Relaxed structures: LaSc3O6

Biaxial strain was applied to LaSc3O6 in the (010) plane. Positive strain is tensile. Indices refer to the conventional cell of the ordered crystal (Imm2). The atoms and the rest of the lattice relaxed, so that the only stress is the imposed one.

LaSc3O6 (Imm2), unstable to distortion according to a learned potential, relaxed in PBEsol (VASP):
{"group": "Imm2", "cell": {"a": 5.67, "b": 7.959, "c": 5.471}, "sites": [["La", "2a", 0, 0, 0.0191], ["O", "2a", 0, 0, 0.6122], ["O", "2b", 0, 0.5, 0.3301], ["O", "8e", 0.2301, 0.3273, 0.7722], ["Sc", "2b", 0, 0.5, 0.9509], ["Sc", "4d", 0, 0.2494, 0.4995]]}

LaSc3O6 (Imm2), -1% biaxial strain in the (010) plane, relaxed in r2SCAN (VASP):
{"group": "Imm2", "cell": {"a": 5.655, "b": 8.088, "c": 5.444}, "sites": [["La", "2a", 0, 0, 0.0187], ["O", "2a", 0, 0, 0.6102], ["O", "2b", 0, 0.5, 0.3321], ["O", "8e", 0.2302, 0.3275, 0.7722], ["Sc", "2b", 0, 0.5, 0.9515], ["Sc", "4d", 0, 0.2489, 0.4994]]}

LaSc3O6 (Imm2), -1% biaxial strain in the (010) plane, relaxed in PBEsol (VASP):
{"group": "Imm2", "cell": {"a": 5.613, "b": 8.035, "c": 5.417}, "sites": [["La", "2a", 0, 0, 0.0198], ["O", "2a", 0, 0, 0.6098], ["O", "2b", 0, 0.5, 0.3323], ["O", "8e", 0.2304, 0.328, 0.7719], ["Sc", "2b", 0, 0.5, 0.9517], ["Sc", "4d", 0, 0.2491, 0.4994]]}

LaSc3O6 (Imm2), -0.5% biaxial strain in the (010) plane, relaxed in r2SCAN (VASP):
{"group": "Imm2", "cell": {"a": 5.684, "b": 8.05, "c": 5.472}, "sites": [["La", "2a", 0, 0, 0.0183], ["O", "2a", 0, 0, 0.6114], ["O", "2b", 0, 0.5, 0.331], ["O", "8e", 0.23, 0.3271, 0.7723], ["Sc", "2b", 0, 0.5, 0.9511], ["Sc", "4d", 0, 0.249, 0.4994]]}

LaSc3O6 (Imm2), -0.5% biaxial strain in the (010) plane, relaxed in PBEsol (VASP):
{"group": "Imm2", "cell": {"a": 5.642, "b": 7.996, "c": 5.444}, "sites": [["La", "2a", 0, 0, 0.0194], ["O", "2a", 0, 0, 0.611], ["O", "2b", 0, 0.5, 0.3312], ["O", "8e", 0.2303, 0.3277, 0.772], ["Sc", "2b", 0, 0.5, 0.9513], ["Sc", "4d", 0, 0.2492, 0.4994]]}

LaSc3O6 (Imm2), +0.5% biaxial strain in the (010) plane, relaxed in r2SCAN (VASP):
{"group": "Imm2", "cell": {"a": 5.741, "b": 7.978, "c": 5.527}, "sites": [["La", "2a", 0, 0, 0.0174], ["O", "2a", 0, 0, 0.6136], ["O", "2b", 0, 0.5, 0.329], ["O", "8e", 0.2297, 0.3264, 0.7727], ["Sc", "2b", 0, 0.5, 0.9503], ["Sc", "4d", 0, 0.2493, 0.4995]]}

LaSc3O6 (Imm2), +0.5% biaxial strain in the (010) plane, relaxed in PBEsol (VASP):
{"group": "Imm2", "cell": {"a": 5.698, "b": 7.923, "c": 5.499}, "sites": [["La", "2a", 0, 0, 0.0186], ["O", "2a", 0, 0, 0.6134], ["O", "2b", 0, 0.5, 0.329], ["O", "8e", 0.2299, 0.327, 0.7723], ["Sc", "2b", 0, 0.5, 0.9505], ["Sc", "4d", 0, 0.2495, 0.4996]]}

LaSc3O6 (Imm2), +1% biaxial strain in the (010) plane, relaxed in r2SCAN (VASP):
{"group": "Imm2", "cell": {"a": 5.77, "b": 7.945, "c": 5.554}, "sites": [["La", "2a", 0, 0, 0.9831], ["O", "2a", 0, 0, 0.3853], ["O", "2b", 0, 0.5, 0.672], ["O", "8e", 0.2294, 0.3261, 0.2271], ["Sc", "2b", 0, 0.5, 0.0501], ["Sc", "4d", 0, 0.2494, 0.5005]]}

LaSc3O6 (Imm2), +1% biaxial strain in the (010) plane, relaxed in PBEsol (VASP):
{"group": "Imm2", "cell": {"a": 5.727, "b": 7.888, "c": 5.526}, "sites": [["La", "2a", 0, 0, 0.9818], ["O", "2a", 0, 0, 0.3854], ["O", "2b", 0, 0.5, 0.6721], ["O", "8e", 0.2297, 0.3266, 0.2275], ["Sc", "2b", 0, 0.5, 0.0499], ["Sc", "4d", 0, 0.2496, 0.5004]]}

LaSc3O6 (Imm2), +1% biaxial strain in the (010) plane, other dimensions held, relaxed in r2SCAN (VASP):
{"group": "Imm2", "cell": {"a": 5.77, "b": 8.014, "c": 5.554}, "sites": [["La", "2a", 0, 0, 0.0179], ["O", "2a", 0, 0, 0.6148], ["O", "2b", 0, 0.5, 0.3279], ["O", "8e", 0.2297, 0.3267, 0.7726], ["Sc", "2b", 0, 0.5, 0.9496], ["Sc", "4d", 0, 0.2489, 0.4998]]}

LaSc3O6 (Imm2), +1% biaxial strain in the (010) plane, other dimensions held, relaxed in PBEsol (VASP):
{"group": "Imm2", "cell": {"a": 5.727, "b": 7.959, "c": 5.526}, "sites": [["La", "2a", 0, 0, 0.0192], ["O", "2a", 0, 0, 0.6146], ["O", "2b", 0, 0.5, 0.3279], ["O", "8e", 0.23, 0.3273, 0.7722], ["Sc", "2b", 0, 0.5, 0.9497], ["Sc", "4d", 0, 0.2491, 0.4999]]}
